Crystal record: TaMo3Ir8Co4 (Cm)

TaMo3Ir8Co4 was derived from WIr2Co (Ama2) by replacing W by Ta, then replacing 75% of the Ta by Mo in an ordered pattern.

The DFT code relaxed the cell in r2SCAN, with the DFT code's soft PAW datasets, plane waves to 500 eV, Gaussian smearing of 0.1 eV. A copy was also relaxed with the hybrid HSE06 and PBEsol.

Computing times, on virtual CPUs of a shared AMD EPYC server
Method | k-points | One run
r2SCAN | 7×7×7 | 3 min on 4 CPUs
PBEsol | 7×7×7 | 2 min on 4 CPUs
r2SCAN+rVV10 | 7×7×7 | 2.9 min on 8 CPUs
HSE06 | 7×7×7 | 4.6 min on 16 CPUs
One run is the wall time to compute the 16-atom cell from scratch, at fixed geometry with those k-points, plus any analysis of its bands, orbitals and charges, which differs between methods.

The properties listed below are for a state with no moment on Co. HSE06 tends to make a metal's bands too wide and its moments too large, so a GGA is often nearer to measurement. The density of states is a broadened average over interpolated bands, and can be 20% or more from the value at the Fermi level itself.

Property | r2SCAN | HSE06 | PBEsol
Formation energy (eV/atom) | −0.258 | −0.139 | −0.322
Volume per atom (Å³) | 13.59 | 13.38 | 13.43
Density of states within 0.4 eV of E_F (states/eV per atom) | 0.71 | 0.53 | 0.72

It has no band gap in r2SCAN, and the states at the Fermi level are mainly Co d and Ir d. It has none in HSE06 either.

At 0 K, the machine-learned potential MACE-MPA-0 finds no imaginary vibration in a supercell of 32 atoms. Its r2SCAN energy of mixing from TaIr2Co and MoIr2Co in the Ama2 structure is −3 meV/atom.

The crystal is monoclinic (Cm). Its primitive cell in fractional coordinates:
a, b, c = 5.377, 6.915, 6.915 Å; α, β, γ = 77.17°, 112.91°, 112.91°
Co 0.6803 0.5446 0.2995
Co 0.6803 0.0495 0.7946
Co 0.8415 0.9572 0.2072
Co 0.8417 0.4529 0.7029
Mo 0.1641 0.2888 0.0388
Mo 0.1641 0.7888 0.5388
Mo 0.8371 0.2103 0.4603
Ta 0.8368 0.7105 0.9605
Ir 0.6803 0.7883 0.5359
Ir 0.6803 0.2859 0.0383
Ir 0.3516 0.7105 0.9605
Ir 0.3534 0.2109 0.4609
Ir 0.1812 0.5421 0.2953
Ir 0.1812 0.0453 0.7921
Ir 0.3438 0.9581 0.2081
Ir 0.3392 0.4564 0.7064